Relaxed structures: NbMoS4

Sheets with different numbers of (100) layers were taken from layered NbMoS4, stacked as in the bulk. Indices refer to the conventional cell of the ordered crystal (C2/m). On the hexagonal axes of the simpler crystal in which Nb and Mo aren't told apart, (100) is of the type {0001}. Each sheet stands free in vacuum, and its atoms and in-plane lattice relaxed.

NbMoS4 (C2/m), relaxed in LDA (SIESTA):
{"group": "C2/m", "cell": {"a": 24.167, "b": 3.211, "c": 5.571, "beta": 103.18}, "sites": [["Mo", "4i", 0.1251, 0, 0.46], ["Nb", "4i", 0.1251, 0.5, 0.9553], ["S", "4i", 0.0584, 0, 0.7203], ["S", "4i", 0.0597, 0.5, 0.2319], ["S", "4i", 0.1906, 0.5, 0.3613], ["S", "4i", 0.1916, 0, 0.8524]]}

A sheet of NbMoS4 (C2/m), 1 layer, relaxed in LDA (SIESTA):
6
Lattice="3.2194 0 0 0 5.5826 0 0 0 16.1373" pbc="T T F"
S 0 1.882 6.508
S 1.61 4.616 6.532
Nb 1.61 0.94 8.07
Mo 0 3.705 8.07
S 0 1.882 9.632
S 1.61 4.616 9.608

A sheet of NbMoS4 (C2/m), 2 layers, relaxed in LDA (SIESTA):
12
Lattice="3.215 0 0 0 5.5743 0 0 0 22.0708" pbc="T T F"
S 0 1.884 6.521
S 1.607 4.61 6.551
Nb 1.607 0.942 8.088
Mo 0 3.702 8.097
S 1.607 4.613 9.632
S 0 1.88 9.652
S 1.607 0.875 12.419
S 0 3.717 12.439
Nb 0 1.813 13.983
Mo 1.607 4.628 13.974
S 1.607 0.871 15.549
S 0 3.72 15.519
